Pb3Sn3S4TeSe (Cm)

Pb3Sn3S4TeSe was built from Pb3Sn3S4Se2 (P3m1; itself made from PbS by substitution) by replacing 50% of the Se by Te in an ordered pattern.

Our DFT code relaxed the cell in PBEsol, with our DFT code's soft PAW datasets, plane waves to 420 eV, Gaussian smearing of 0.02 eV. That geometry also served for the hybrid HSE06 (our DFT code).

Computing times, on virtual CPUs of a shared AMD EPYC server
Method | k-points | One run
PBEsol (our DFT code) | 5×5×5 | 2.6 min on 4 CPUs
r2SCAN (VASP) | 5×5×5 | not given
MS-B86bl (VASP) | 5×5×5 | not given
HSE06 (our DFT code) | 3×3×3 | 2.4 min on 6 CPUs
HISS+SOC (our DFT code) | 3×3×3 | 11 min on 16 CPUs
One run is the wall time to compute the 24-atom cell from scratch, at fixed geometry with those k-points, plus any analysis of its bands, orbitals and charges, which differs between methods.

Spin-orbit coupling is left out of the properties listed below, though the crystal holds Pb and Te. The formation energy's elemental references include the S8 molecule.

Monoclinic, Cm (No. 8), with a = 41.822 Å, b = 4.207 Å, c = 7.272 Å, β = 99.9°
S 2a (0.5424, 0, 0.878), 2a (0.0401, 0, 0.376), 2a (0.1235, 0, 0.126), 2a (0.6234, 0, 0.625), 2a (0.2069, 0, 0.875), 2a (0.7042, 0, 0.372), 2a (0.3735, 0, 0.374), 2a (0.8782, 0, 0.881)
Te 2a (0.7938, 0, 0.127), 2a (0.4584, 0, 0.126)
Se 2a (0.2937, 0, 0.629), 2a (0.9589, 0, 0.627)
Sn 2a (0.0042, 0, 0.994), 2a (0.5035, 0, 0.508), 2a (0.3395, 0, 0.994), 2a (0.8368, 0, 0.513), 2a (0.9131, 0, 0.254), 2a (0.4163, 0, 0.735)
Pb 2a (0.0834, 0, 0.748), 2a (0.5830, 0, 0.250), 2a (0.6653, 0, 0.996), 2a (0.1646, 0, 0.499), 2a (0.2460, 0, 0.253), 2a (0.7474, 0, 0.738)

At 0 K, the machine-learned potential PET-OMAD-S finds no imaginary vibration in a supercell of 48 atoms. Its PBEsol energy of mixing from Pb3Sn3S4Se2 and Pb3Sn3S4Te2 in the P3m1 structure is +4 meV/atom.

Property | Method and value
Band gap (eV) | HSE06 gives 0.23
Formation energy (eV/atom) | PBEsol gives −0.470
Volume per atom (Å³) | PBEsol gives 26.26